Crystal record: V4Au2Sn2Si5 (C2/m)

The starting structure is that of Ni4Au2Si7 (C2/m), with Ni replaced by V, and the Si on one of its sites replaced by Sn.

Method
VASP relaxed the atoms and the lattice in PBE, with PBE PAW potentials (Si, V_pv, Sn_d, Au), a 520 eV cutoff, Gaussian smearing of 0.1 eV and 8×8×3 k-points along the computed cell's own vectors. The spins are collinear and spin–orbit coupling is left out, so no moment has an orbital part. An atom's moment is the part within a sphere round it, so the atoms' moments needn't add up to the cell's.

Computing times, on virtual CPUs of a shared server
Method | k-points | Work | Runs | Total CPU time
PBE (VASP) | 8×8×3 | 1 cell of 13 atoms, relaxed | 7 | 14 h
A total includes any relaxation, mostly from another method's geometry, and further runs for band edges, spin states, other properties or references, whose cells and meshes can differ.

The atoms moved far, or the cell changed much in shape, as it relaxed. So its bonds may not be those of the starting structure. The PBE formation energy is against the pure elements, each relaxed by the same method, and has no fitted corrections. In a test on known compounds, such values lay typically 0.05 eV per atom from measured enthalpies, and over 0.18 in one case of ten. It doesn't show whether the crystal is stable against other compounds.

Results
Net spin moment of the 13-atom cell: PBE gives 0.13 μB
Formation energy: PBE gives 0.011 eV/atom
Volume: PBE gives 17.02 Å³ per atom

In PBE the state given has no atom with a moment of 0.1 μB or more, and no gap or one of under 0.1 eV. Its spins started with sizes of 2.5 μB on V. The crystal was first relaxed from a start with parallel spins, and two other patterns of signs were then tried at that geometry. Both ended with much the same moments as the first. An order that wasn't tried may lie lower. The relaxation kept the symmetry of the atoms and their starting spins. Any distortions of under 0.02 Å were then averaged out.

Structure
The crystal is monoclinic, C2/m (No. 12), with a = 13.595 Å, b = 3.540 Å, c = 10.611 Å, β = 119.9°. These and the sites are of the conventional cell, and the computed one has 13 atoms.

Element | Site | Position | Spin moment in PBE (μB)
Si | 4i | 0.1809, 0, 0.4730 | 0.00
Si | 4i | 0.1754, 0, 0.8027 | 0.00
Si | 2b | 0, 1/2, 0 | 0.00
V | 4i | 0.2858, 0, 0.3374 | 0.00
V | 4i | 0.0608, 0, 0.1899 | 0.05
Sn | 4i | 0.5046, 0, 0.3537 | 0.00
Au | 4i | 0.1704, 0, 0.0342 | 0.00